Relaxed structures: CrV2S4

In CrV2S4, one V atom in 8 was replaced by Co or Zr. All runs used one cell of 28 atoms, in which the atoms and the lattice relaxed.

Co substituting for V in CrV2S4 (P-1), 1 in 8, spin-polarized, relaxed in PBEsol:
28
Lattice="2.438 -3.1689 -5.2383 -6.0639 -4.7518 0.0401 -3.6243 4.7489 -5.1939" pbc="T T T"
V -4.897 -0.033 -8.755
V -4.88 -3.167 -8.738
S -7.056 -3.17 -8.058
S -1.01 -1.58 -8.145
S -3.803 -1.589 -7.509
S -3.838 1.56 -7.518
V -5.987 -4.796 -6.842
V -5.998 -1.542 -6.844
S -1.882 0.009 -5.356
S -1.895 -6.349 -5.348
S -1.903 -3.178 -5.332
S -7.957 -1.58 -5.306
Cr -3.64 -7.893 -5.19
Cr -3.628 -4.756 -5.2
Cr -3.596 -1.572 -5.185
Cr -3.612 1.561 -5.218
S -5.359 -3.163 -5.062
S 0.662 -1.584 -5.08
S -5.377 3.155 -5.08
S -5.373 -0.002 -5.039
V -1.255 1.613 -3.553
Co -1.222 -1.603 -3.498
S -3.464 -4.757 -2.901
S -3.37 -1.578 -2.864
S -6.22 -1.579 -2.278
S -0.223 -0.004 -2.331
V -2.363 -3.239 -1.64
V -2.356 0.078 -1.625

Zr substituting for V in CrV2S4 (P-1), 1 in 8, spin-polarized, relaxed in PBEsol:
28
Lattice="2.4722 -3.2041 -5.2687 -6.1701 -4.8202 0.0401 -3.6862 4.8149 -5.2374" pbc="T T T"
V -4.979 -3.217 -8.788
V -4.985 -0.038 -8.786
S -1.027 -1.575 -8.157
S -7.167 -3.208 -8.123
S -3.909 -1.627 -7.554
S -3.889 1.511 -7.499
V -6.099 -4.811 -6.894
V -6.105 -1.586 -6.893
S -1.959 -3.269 -5.461
S -1.927 -6.431 -5.355
S -1.99 0.081 -5.444
Cr -3.668 -4.779 -5.262
S -8.081 -1.612 -5.334
Cr -3.731 -1.642 -5.221
S 0.864 -1.594 -5.185
Cr -9.816 -0.05 -5.186
Cr -3.711 1.651 -5.223
S -5.476 -3.215 -5.095
S -5.459 -0.007 -5.071
S -5.484 3.214 -5.099
Zr -1.2 -1.605 -3.713
V -1.304 1.634 -3.569
S -3.495 -4.821 -2.904
S -3.522 -1.616 -2.849
S -6.382 -1.602 -2.309
S -0.187 0.095 -2.274
V -2.429 -3.276 -1.62
V -2.427 0.063 -1.623
